Relaxed structures: Si3C

In Si3C, one C atom in 8 was replaced by B or N. All runs used one cell of 32 atoms, in which the atoms and the lattice relaxed.

Si3C (Pmn21), relaxed in r2SCAN (VASP):
{"group": "Pmn2_1", "cell": {"a": 3.386, "b": 5.766, "c": 6.036}, "sites": [["C", "2a", 0, 0.297, 0.6656], ["Si", "2a", 0, 0.2032, 0.3627], ["Si", "2a", 0, 0.6315, 0.6637], ["Si", "2a", 0, 0.7972, 0.308]]}

B substituting for C in Si3C (Pmn21), 1 in 8, relaxed in PBEsol (VASP):
32
Lattice="0 5.7956 6.0942 0 -5.8062 6.1042 6.6731 -5.8009 0.005" pbc="T T T"
Si 5.006 -3.651 0.968
C 1.68 -1.737 0.995
Si 0 -1.202 1.851
Si 3.332 -1.189 1.887
Si 3.351 -4.641 2.247
Si 0 1.128 2.177
Si 3.346 -2.172 4.035
Si 0 -2.135 4.041
Si 0 3.697 4.027
C 3.313 -4.088 4.057
B 0 1.7 4.069
Si 1.665 -4.599 4.925
Si 1.73 1.152 4.948
Si 4.943 -4.648 4.953
Si 4.976 -6.978 5.312
Si 1.697 -1.177 5.307
Si 5.002 -1.136 5.284
C 5.005 -7.536 7.132
Si 1.667 -3.656 7.067
Si 4.969 -3.667 7.082
C 1.668 -1.735 7.127
C 4.993 -1.742 7.095
Si 1.704 2.134 7.077
Si 0 -1.155 7.988
Si 3.341 -1.194 7.986
Si 3.322 -4.647 8.346
Si 0 1.185 8.308
Si 3.327 -2.177 10.135
C 0 1.729 10.14
C 3.36 -4.093 10.156
Si 5.008 -4.605 11.024
Si 1.671 -1.141 11.384

N substituting for C in Si3C (Pmn21), 1 in 8, relaxed in PBEsol (VASP):
32
Lattice="0 5.7506 6.0166 0 -5.7449 6.0112 6.756 -5.7478 -0.0027" pbc="T T T"
Si 5.068 -3.619 0.99
C 1.688 -1.689 1.004
Si 3.383 -1.163 1.842
Si 0 -1.156 1.858
Si 3.358 -4.578 2.175
Si 0 1.172 2.208
C 3.352 -4.04 4
Si 0 -2.135 3.981
Si 3.368 -2.12 3.983
N 0 1.695 4.002
Si 0 3.584 3.998
Si 1.675 -4.585 4.86
Si 5.026 -4.568 4.85
Si 1.73 1.18 4.853
Si 5.076 -6.896 5.186
Si 5.069 -1.176 5.191
Si 1.68 -1.148 5.189
C 5.072 -7.443 7.005
Si 1.688 -3.616 7.004
Si 5.089 -3.603 6.98
C 1.684 -1.696 7.008
C 5.068 -1.686 7.018
Si 1.667 2.144 6.982
Si 0 -1.195 7.869
Si 3.373 -1.16 7.856
Si 3.398 -4.575 8.188
Si 0 1.143 8.209
C 3.404 -4.037 10.014
Si 3.388 -2.117 9.996
C 0 1.699 10.024
Si 5.081 -4.582 10.874
Si 1.687 -1.173 11.205

N substituting for C in Si3C (Pmn21), 1 in 8, relaxed in r2SCAN (VASP):
32
Lattice="0 5.7506 6.0086 0 -5.7475 6.0057 6.8058 -5.7491 -0.0015" pbc="T T T"
Si 5.106 -3.632 0.998
C 1.7 -1.696 1.001
Si 3.407 -1.16 1.843
Si 0 -1.154 1.859
Si 3.387 -4.575 2.165
Si 0 1.179 2.197
C 3.378 -4.036 3.996
Si 0 -2.121 3.985
Si 3.394 -2.11 3.985
N 0 1.708 3.991
Si 0 3.601 3.996
Si 1.684 -4.592 4.857
Si 5.056 -4.577 4.851
Si 1.749 1.172 4.853
Si 5.112 -6.908 5.173
Si 1.694 -1.159 5.174
Si 5.106 -1.186 5.178
C 5.108 -7.452 6.998
Si 1.7 -3.63 7.006
Si 5.122 -3.619 6.983
C 1.697 -1.703 6.999
C 5.106 -1.695 7.009
Si 1.684 2.13 6.985
Si 0 -1.187 7.858
Si 3.399 -1.159 7.85
Si 3.419 -4.573 8.172
Si 0 1.155 8.188
C 3.427 -4.035 10.003
Si 3.412 -2.108 9.993
C 0 1.706 10.01
Si 5.121 -4.59 10.864
Si 1.7 -1.185 11.185
